Relaxed structures from a DFT study of interstitial Na in MgO (Fm-3m)

They can include metastable forms and reference structures, such as a clean host or a free molecule. Learned potentials proposed many of the starting structures, and made any amorphous part.

A periodic cell (Mg39NaO39, charge +1), relaxed in r2SCAN:
79
Lattice="-6.306 4.204 6.306 -6.306 -6.306 4.204 6.306 4.204 6.306" pbc="T T T"
Mg -1.91 -0.189 1.9
O -2.099 -2.13 2.096
O 0.028 -0.008 2.092
Na -3.174 1.048 3.139
Mg -4.216 -4.2 4.209
O -4.228 -2.129 4.225
Mg -2.107 -2.108 4.221
Mg 0.005 0.004 4.219
O 0.023 2.123 4.22
Mg 2.1 2.099 4.211
O -2.047 -0.057 4.288
O -4.283 2.177 4.281
Mg -4.41 -0.187 4.417
Mg -1.929 2.297 4.409
Mg -6.3 -4.192 6.299
O -4.216 -4.204 6.316
O -6.304 -2.085 6.311
O -2.125 -2.099 6.322
Mg -6.36 0.008 6.348
Mg -2.106 0.005 6.336
O -0.005 0.02 6.321
O -6.331 2.106 6.321
Mg -4.223 2.124 6.329
O 2.104 2.093 6.301
Mg -4.21 -2.14 6.354
O -4.229 -0.003 6.353
O -2.102 2.127 6.35
Mg 0.031 2.107 6.353
O 2.011 4.125 8.324
O -8.407 -2.063 8.419
Mg -6.279 -2.063 8.408
O -4.206 -2.1 8.421
Mg -2.11 -2.099 8.407
Mg -8.431 0.007 8.411
O -6.318 0.006 8.411
Mg -4.202 0.005 8.412
O -2.112 0.006 8.412
Mg -0.008 0.007 8.412
Mg -6.275 2.072 8.414
O -4.206 2.111 8.402
Mg -2.11 2.11 8.417
O -0.019 2.096 8.425
Mg 2.084 2.087 8.408
Mg -4.205 4.219 8.408
O -2.112 4.218 8.417
Mg -0.029 4.197 8.403
O -10.507 -2.083 10.516
O -6.333 -2.094 10.498
Mg -4.223 -2.112 10.494
O -2.097 -2.113 10.472
O -8.428 0.017 10.515
Mg -6.36 0.004 10.474
O -4.228 0.017 10.473
Mg -2.104 0.009 10.488
O -0.002 -0.008 10.502
O -6.306 2.1 10.511
O -2.125 2.114 10.501
Mg -0.052 2.064 10.511
Mg -4.21 2.153 10.467
O -4.217 4.216 10.505
Mg -2.123 4.206 10.504
O -0.046 4.197 10.528
O -2.111 6.304 10.506
Mg -0.027 6.322 10.518
Mg -8.424 -2.054 10.554
Mg -4.415 0.21 12.41
O -2.04 0.076 12.534
Mg -8.428 0.01 12.622
O -6.353 0.02 12.599
O -4.228 2.146 12.598
Mg -2.103 2.121 12.6
Mg -6.361 2.156 12.616
Mg -4.217 4.214 12.613
O -2.121 4.2 12.613
Mg -2.119 6.268 12.57
O -6.32 2.117 14.702
Mg -4.218 2.129 14.719
O -4.211 4.21 14.717
Mg -6.271 2.11 16.771

A periodic cell (Mg80NaO80, charge +1), relaxed in r2SCAN:
161
Lattice="-4.204 8.408 8.408 -8.408 8.408 -4.204 -4.204 -8.408 8.408" pbc="T T T"
O -4.205 4.202 -2.1
Mg -8.418 6.306 -2.097
O -6.31 6.305 -2.102
O -8.408 8.398 -2.107
O -4.203 2.104 -0.002
Mg -2.105 2.096 -0.01
Mg -8.412 4.206 0.001
O -6.311 4.205 -0.005
Mg -4.209 4.199 -0.01
Mg -10.509 6.305 0.003
O -8.412 6.305 -0.002
Mg -6.317 6.303 -0.01
O -10.509 8.406 -0.001
Mg -8.409 8.393 -0.002
Mg -6.259 0.047 2.102
O -4.196 0.005 2.102
Mg -2.104 -0.007 2.096
O -10.511 2.105 2.099
Mg -8.407 2.117 2.101
O -6.302 2.111 2.101
Mg -4.199 2.106 2.094
O -2.097 2.086 2.083
Mg -10.507 4.205 2.099
O -8.407 4.205 2.097
Mg -6.312 4.204 2.092
O -4.219 4.209 2.082
O -10.508 6.304 2.102
Mg -8.41 6.304 2.098
O -6.317 6.307 2.093
Mg -10.511 8.392 2.103
O -8.411 8.405 2.101
Mg -6.312 8.403 2.1
O -10.526 10.472 2.117
Mg -8.395 10.483 2.118
Mg -10.71 12.411 2.309
O -2.185 4.119 4.115
O -2.104 -4.202 4.206
O -4.195 -2.102 4.213
O -10.508 0.015 4.218
O -6.308 -0.003 4.207
Mg -4.2 -0.005 4.204
Mg -10.509 2.107 4.198
O -8.407 2.112 4.208
Mg -6.309 2.105 4.202
O -4.22 2.086 4.204
Mg -2.118 2.075 4.186
O -10.501 4.203 4.192
Mg -8.399 4.207 4.192
O -6.306 4.206 4.199
Mg -4.23 4.188 4.184
O -12.609 6.303 4.204
Mg -10.502 6.306 4.197
O -8.405 6.304 4.199
Mg -6.321 6.308 4.199
O -4.242 6.322 4.186
O -10.511 8.398 4.209
Mg -8.408 8.4 4.208
O -6.316 8.413 4.202
O -8.415 10.495 4.219
O -10.528 12.597 4.245
Mg -6.258 -2.105 4.254
Mg -8.41 0.048 4.251
Mg -10.51 10.46 4.255
Mg -6.302 -4.209 6.314
O -4.2 -4.203 6.308
Mg -8.41 -2.103 6.318
O -6.301 -2.103 6.316
Mg -4.194 -2.106 6.315
Mg -10.512 -0.003 6.308
O -8.41 0.005 6.314
Mg -6.311 -0.004 6.311
O -4.21 -0.011 6.308
Mg -12.614 2.052 6.254
O -10.508 2.104 6.306
Mg -8.404 2.107 6.309
O -6.314 2.098 6.304
Mg -4.252 2.054 6.303
O -12.595 4.188 6.265
Mg -10.46 4.207 6.254
O -8.399 4.204 6.3
Mg -6.319 4.205 6.303
O -4.241 4.189 6.32
Mg -12.595 6.322 6.279
O -10.494 6.301 6.291
Mg -8.401 6.31 6.301
O -6.308 6.306 6.304
Mg -4.232 6.322 6.32
O -12.616 8.424 6.291
Mg -10.505 8.403 6.312
O -8.408 8.405 6.307
Mg -6.315 8.413 6.308
Mg -12.614 10.516 6.31
O -10.512 10.505 6.316
Mg -8.407 10.504 6.313
O -12.622 12.612 6.316
Mg -10.516 12.609 6.32
Mg -12.409 4.002 8.202
O -12.534 6.386 8.327
O -4.203 -6.312 8.397
O -6.306 -4.205 8.405
Mg -4.2 -4.207 8.392
O -8.414 -2.102 8.397
Mg -6.305 -2.103 8.395
O -10.505 -0.01 8.406
Mg -8.405 -0.004 8.403
O -6.306 0.006 8.399
Mg -4.204 -0.004 8.405
O -12.597 2.065 8.392
Mg -10.463 2.053 8.409
O -8.402 2.098 8.408
Mg -6.312 2.108 8.403
O -4.207 2.104 8.406
O -10.473 4.189 8.393
Mg -8.397 4.206 8.409
O -6.316 4.205 8.412
Mg -10.484 6.322 8.393
O -8.407 6.307 8.409
Mg -6.315 6.31 8.411
O -4.221 6.301 8.421
Mg -12.596 8.435 8.393
O -10.496 8.422 8.413
Mg -8.402 8.413 8.405
O -6.308 8.405 8.404
Mg -4.211 8.402 8.401
O -12.613 10.513 8.409
Mg -10.506 10.517 8.406
Mg -4.255 4.206 8.457
Na -13.671 5.251 9.449
Mg -6.322 -4.221 10.479
Mg -8.459 -2.104 10.458
O -6.321 -2.086 10.469
O -8.408 -0.001 10.507
Mg -6.305 0.051 10.46
O -10.498 2.088 10.507
Mg -8.407 2.107 10.51
O -6.309 2.114 10.504
Mg -10.487 4.189 10.528
O -8.409 4.207 10.513
Mg -6.316 4.208 10.52
O -10.475 6.321 10.527
Mg -8.395 6.309 10.514
O -6.31 6.305 10.514
Mg -14.731 8.435 10.525
O -12.599 8.444 10.525
O -12.538 4.128 10.591
O -14.791 6.384 10.59
Mg -12.417 6.503 10.713
Mg -6.509 -1.895 12.405
O -6.322 0.04 12.596
Mg -8.459 0.05 12.613
Mg -10.517 2.107 12.618
O -8.414 2.112 12.611
Mg -6.309 2.119 12.611
Mg -12.598 4.187 12.641
O -10.498 4.208 12.629
Mg -8.404 4.205 12.62
Mg -14.733 6.322 12.639
O -12.599 6.321 12.652
O -8.424 0.014 14.708
O -10.513 2.104 14.714
Mg -8.413 2.109 14.714

A periodic cell (Mg39NaO39, charge +1), relaxed in HSE06:
79
Lattice="-6.306 4.204 6.306 -6.306 -6.306 4.204 6.306 4.204 6.306" pbc="T T T"
Mg -1.908 -0.194 1.899
O -2.099 -2.127 2.097
O 0.023 -0.008 2.091
Na -3.17 1.05 3.142
Mg -4.217 -4.197 4.209
O -4.227 -2.123 4.226
Mg -2.103 -2.108 4.225
Mg 0.009 -0.001 4.22
O 0.018 2.121 4.219
Mg 2.099 2.098 4.211
O -2.037 -0.063 4.29
O -4.286 2.185 4.285
Mg -4.408 -0.188 4.417
Mg -1.922 2.299 4.405
Mg -6.297 -4.189 6.295
O -4.214 -4.201 6.317
O -6.302 -2.083 6.312
O -2.124 -2.102 6.326
Mg -6.361 0.009 6.349
O -4.229 -0.003 6.348
Mg -2.104 0.002 6.335
O -0.003 0.019 6.32
O -6.331 2.107 6.322
Mg -4.224 2.126 6.328
O -2.099 2.126 6.34
O 2.104 2.089 6.299
Mg 2.078 4.191 6.292
Mg -4.209 -2.139 6.356
Mg 0.033 2.107 6.354
O 2.008 4.125 8.324
O -8.409 -2.067 8.419
Mg -6.28 -2.062 8.409
O -4.209 -2.1 8.422
Mg -2.112 -2.099 8.411
Mg -8.435 0.006 8.411
O -6.322 0.005 8.412
Mg -4.205 0.006 8.412
O -2.117 0.005 8.412
Mg -0.012 0.007 8.41
Mg -6.275 2.07 8.413
O -4.208 2.112 8.402
Mg -2.111 2.11 8.41
O -0.02 2.096 8.424
Mg 2.082 2.088 8.406
Mg -4.206 4.221 8.406
O -2.111 4.218 8.416
Mg -0.029 4.196 8.402
O -10.511 -2.08 10.519
O -6.336 -2.094 10.499
O -2.099 -2.114 10.48
O -8.429 0.017 10.516
Mg -6.363 0.003 10.475
O -4.231 0.016 10.478
Mg -2.105 0.011 10.487
O -0.003 -0.006 10.499
O -6.302 2.096 10.51
O -2.123 2.115 10.495
Mg -0.052 2.065 10.511
Mg -4.208 2.153 10.466
O -4.213 4.215 10.505
Mg -2.117 4.206 10.504
O -0.038 4.199 10.53
O -2.111 6.304 10.508
Mg -0.028 6.325 10.521
Mg -8.427 -2.052 10.555
Mg -4.414 0.21 12.409
O -2.034 0.079 12.53
Mg -8.425 0.009 12.624
O -6.347 0.02 12.6
O -4.229 2.139 12.597
Mg -2.102 2.122 12.597
Mg -6.362 2.156 12.616
Mg -4.216 4.21 12.613
O -2.121 4.2 12.613
Mg -2.118 6.267 12.572
O -6.324 2.119 14.703
Mg -4.224 2.132 14.72
O -4.215 4.212 14.717
Mg -6.272 2.111 16.77

A periodic cell (Mg39NaO39, net moment 1 μB), relaxed in HSE06:
79
Lattice="-6.306 4.204 6.306 -6.306 -6.306 4.204 6.306 4.204 6.306" pbc="T T T"
Mg -1.908 -0.198 1.899
O -2.095 -2.137 2.091
O 0.029 -0.012 2.087
Na -3.171 1.052 3.146
Mg -4.216 -4.197 4.209
O -4.232 -2.133 4.23
Mg -2.106 -2.108 4.222
Mg 0.004 0.002 4.219
O 0.026 2.126 4.224
Mg 2.097 2.099 4.212
O -2.034 -0.071 4.295
O -4.295 2.194 4.288
Mg -4.418 -0.195 4.416
Mg -1.917 2.307 4.409
Mg -6.3 -4.192 6.298
O -4.214 -4.204 6.318
O -6.301 -2.083 6.313
O -2.125 -2.103 6.328
Mg -6.361 0.007 6.347
Mg -2.106 0.005 6.331
O -0.002 0.02 6.324
O -6.334 2.104 6.321
Mg -4.225 2.125 6.322
O -2.098 2.13 6.349
O 2.102 2.088 6.3
Mg 2.082 4.194 6.295
Mg -4.209 -2.14 6.355
O -4.232 -0.007 6.353
Mg 0.031 2.108 6.356
O 2.002 4.119 8.324
O -8.402 -2.056 8.423
Mg -6.274 -2.059 8.409
O -4.204 -2.101 8.422
Mg -2.109 -2.099 8.41
Mg -8.43 0.006 8.41
O -6.316 0.006 8.41
Mg -4.2 0.005 8.412
O -2.111 0.006 8.411
Mg -0.008 0.007 8.412
Mg -6.272 2.07 8.412
O -4.204 2.112 8.399
Mg -2.109 2.11 8.413
O -0.02 2.093 8.424
Mg 2.084 2.087 8.409
Mg -4.209 4.218 8.407
O -2.116 4.22 8.415
Mg -0.03 4.199 8.404
O -10.507 -2.075 10.521
O -6.334 -2.092 10.498
O -2.094 -2.118 10.473
O -8.428 0.016 10.515
Mg -6.36 0.005 10.473
O -4.231 0.021 10.47
Mg -2.104 0.008 10.492
O 0 -0.008 10.499
O -6.302 2.097 10.509
O -2.125 2.116 10.494
Mg -0.055 2.06 10.512
Mg -4.21 2.153 10.466
O -4.215 4.216 10.504
Mg -2.122 4.205 10.503
O -0.052 4.192 10.531
O -2.116 6.303 10.506
Mg -0.028 6.323 10.518
Mg -8.424 -2.052 10.555
Mg -4.42 0.214 12.408
O -2.03 0.087 12.529
Mg -8.427 0.011 12.623
O -6.357 0.024 12.596
O -4.232 2.149 12.592
Mg -2.104 2.121 12.599
Mg -6.362 2.157 12.615
Mg -4.217 4.212 12.613
O -2.123 4.2 12.61
Mg -2.12 6.267 12.569
O -6.324 2.122 14.703
Mg -4.22 2.129 14.719
O -4.211 4.21 14.717
Mg -6.27 2.108 16.77

A periodic cell (Mg39NaO39, charge +1), relaxed in DD-RSH-CAM:
79
Lattice="-6.306 4.204 6.306 -6.306 -6.306 4.204 6.306 4.204 6.306" pbc="T T T"
Mg -1.902 -0.202 1.891
O -2.096 -2.126 2.089
O 0.019 -0.011 2.088
Na -3.17 1.051 3.144
Mg -4.216 -4.196 4.209
O -4.231 -2.123 4.228
Mg -2.105 -2.105 4.223
Mg -0.001 -0.001 4.221
O 0.016 2.125 4.223
Mg 2.097 2.096 4.212
O -2.042 -0.065 4.291
O -4.286 2.184 4.286
Mg -4.421 -0.198 4.424
Mg -1.913 2.308 4.416
Mg -6.306 -4.189 6.295
O -4.22 -4.201 6.319
O -6.304 -2.085 6.313
O -2.123 -2.104 6.326
O -4.232 -0.009 6.347
Mg -2.104 0.001 6.332
O -0.003 0.015 6.323
O -6.332 2.104 6.321
Mg -4.226 2.125 6.322
O -2.098 2.128 6.343
O 2.1 2.09 6.298
Mg 2.08 4.193 6.295
Mg -4.21 -2.143 6.359
Mg -6.362 0.005 6.35
Mg 0.033 2.105 6.355
O 2.009 4.125 8.323
O -8.404 -2.066 8.425
Mg -6.276 -2.059 8.411
O -4.207 -2.101 8.424
Mg -2.109 -2.099 8.411
Mg -8.432 0.006 8.411
O -6.317 0.006 8.411
Mg -4.2 0.005 8.412
O -2.114 0.005 8.412
Mg -0.008 0.007 8.412
Mg -6.273 2.069 8.411
O -4.208 2.112 8.398
Mg -2.11 2.111 8.412
O -0.019 2.094 8.42
Mg 2.082 2.09 8.404
Mg -4.208 4.222 8.406
O -2.109 4.221 8.414
Mg -0.023 4.196 8.4
O -10.509 -2.079 10.522
O -6.333 -2.091 10.499
O -2.094 -2.117 10.479
O -8.426 0.019 10.516
Mg -6.362 0.007 10.471
O -4.231 0.022 10.479
Mg -2.103 0.013 10.492
O -0.001 -0.003 10.499
O -6.305 2.099 10.509
O -2.123 2.118 10.496
Mg -0.055 2.062 10.509
Mg -4.21 2.157 10.462
O -4.221 4.214 10.503
Mg -2.121 4.206 10.501
O -0.041 4.194 10.531
O -2.108 6.302 10.508
Mg -0.022 6.324 10.521
Mg -8.423 -2.049 10.558
Mg -4.424 0.218 12.401
O -2.038 0.081 12.53
Mg -8.426 0.011 12.626
O -6.347 0.023 12.597
O -4.231 2.14 12.594
Mg -2.102 2.118 12.599
Mg -6.363 2.156 12.619
Mg -4.217 4.211 12.612
O -2.12 4.197 12.611
Mg -2.119 6.263 12.566
O -6.322 2.12 14.707
Mg -4.221 2.126 14.723
O -4.21 4.21 14.716
Mg -6.268 2.112 16.77

A periodic cell (Mg39NaO39, net moment 1 μB), relaxed in DD-RSH-CAM:
79
Lattice="-6.306 4.204 6.306 -6.306 -6.306 4.204 6.306 4.204 6.306" pbc="T T T"
Mg -1.902 -0.205 1.894
O -2.093 -2.135 2.089
O 0.025 -0.014 2.085
Na -3.171 1.052 3.146
Mg -4.216 -4.193 4.209
O -4.234 -2.129 4.233
Mg -2.104 -2.106 4.225
Mg 0.002 0.001 4.22
O 0.022 2.129 4.227
Mg 2.094 2.098 4.213
O -2.036 -0.068 4.293
O -4.293 2.192 4.285
Mg -4.423 -0.201 4.423
Mg -1.912 2.313 4.414
Mg -6.302 -4.191 6.297
O -4.214 -4.203 6.319
O -6.3 -2.084 6.314
O -2.125 -2.103 6.332
Mg -6.363 0.006 6.35
Mg -2.104 0.005 6.33
O -0.001 0.019 6.325
O -6.335 2.103 6.321
Mg -4.226 2.127 6.32
O -2.096 2.133 6.345
O 2.101 2.083 6.299
Mg 2.081 4.191 6.298
Mg -4.209 -2.143 6.36
O -4.234 -0.009 6.352
Mg 0.033 2.107 6.358
O 2.004 4.12 8.327
O -8.4 -2.058 8.425
Mg -6.272 -2.056 8.411
O -4.205 -2.102 8.425
Mg -2.109 -2.099 8.414
Mg -8.431 0.006 8.41
O -6.316 0.006 8.41
Mg -4.199 0.005 8.412
O -2.111 0.006 8.411
Mg -0.007 0.007 8.412
Mg -6.27 2.067 8.411
O -4.204 2.112 8.397
Mg -2.109 2.111 8.409
O -0.021 2.092 8.423
Mg 2.083 2.088 8.408
Mg -4.211 4.22 8.406
O -2.116 4.221 8.415
Mg -0.028 4.197 8.403
O -10.508 -2.071 10.522
O -6.335 -2.091 10.498
O -2.092 -2.121 10.477
O -8.428 0.018 10.516
Mg -6.362 0.006 10.47
O -4.233 0.022 10.472
Mg -2.103 0.009 10.493
O 0.002 -0.007 10.498
O -6.302 2.098 10.508
O -2.125 2.117 10.49
Mg -0.057 2.058 10.511
Mg -4.209 2.156 10.461
O -4.215 4.215 10.503
Mg -2.119 4.204 10.502
O -0.048 4.19 10.534
O -2.116 6.301 10.507
Mg -0.027 6.324 10.519
Mg -8.424 -2.048 10.557
Mg -4.425 0.219 12.4
O -2.032 0.084 12.53
Mg -8.424 0.012 12.624
O -6.354 0.027 12.593
O -4.234 2.145 12.589
Mg -2.102 2.118 12.596
Mg -6.364 2.159 12.616
Mg -4.217 4.208 12.612
O -2.122 4.197 12.61
Mg -2.121 6.263 12.567
O -6.325 2.124 14.703
Mg -4.221 2.128 14.719
O -4.21 4.21 14.717
Mg -6.268 2.109 16.768
